Computed properties of Co4FeNi3 (P-6m2)

Co4FeNi3 was modelled from CoNi (P-6m2; itself made from Co by substitution) by replacing 25% of the Ni by Fe in an ordered pattern.

PBEsol: plane-wave DFT (VASP), gave the structure
SevenNet-l3i5: machine-learned potential, relaxed for itself

Computing times, on virtual CPUs of a shared AMD EPYC server
Method | k-points | One run
PBEsol (VASP) | 9×8×8 | not given
SevenNet-l3i5 | n/a | under 1 s on 1 CPU
PBEsol+DMFT (w2dynamics) | 12×12×12 | 15 min on 16 CPUs
One run is the wall time to compute the 8-atom cell from scratch, at fixed geometry with those k-points, plus any analysis of its bands, orbitals and charges, which differs between methods. DMFT's k-points and times are for primitive cells, which can have fewer atoms, and one run covers its bands and all the iterations of its loop.

The anisotropy is the energy with the spins across an axis, as a mean over such directions, less that with them along it. Here that axis is the crystal's main axis of symmetry. It is the spin-orbit part alone, with no dipolar or shape energy, for a perfectly ordered crystal at 0 K, from the magnetic force theorem on a finer k-mesh than the one listed (in the first method, 16×15×15). In tests on 17 metals, PBEsol gave the measured sign for 16, but came within a factor of two for only 10. The spins were started parallel, and another order may lie lower.

The crystal is hexagonal, P-6m2 (No. 187), with a = 4.910 Å, c = 3.994 Å. Its sites are Co 3k (0.1651, 0.3302, 1/2), 1f (2/3, 1/3, 1/2); Fe 1c (1/3, 2/3, 0); Ni 3j (0.3350, 0.1675, 0).

At 0 K, SevenNet-l3i5 finds no imaginary vibration in a supercell of 64 atoms.

Property | PBEsol | SevenNet-l3i5
Formation energy (eV/atom) | −0.007 | −0.039
Spin moment per atom (μB) | 1.33 | n/a
Volume per atom (Å³) | 10.42 | 10.88
Magnetocrystalline anisotropy (positive for an easy axis), in meV/atom | 0.036 | n/a
Magnetocrystalline anisotropy per volume (positive for an easy axis), in MJ/m³ | 0.56 | n/a

It has no band gap in PBEsol, and the states at the Fermi level are mainly Co d and Ni d. Dynamical mean-field theory (PBEsol+DMFT in w2dynamics; U = 7.3 eV and J = 0.88 eV on Co d; U = 6.6 eV and J = 0.82 eV on Fe d; U = 8.5 eV and J = 0.93 eV on Ni d) describes the paramagnet at 600 K. Such results depend on U and J. The paramagnet is a metal whose carriers scatter off the localised d electrons of Fe, so no mass enhancement is given. It has unscreened d moments of up to 2.0 μB.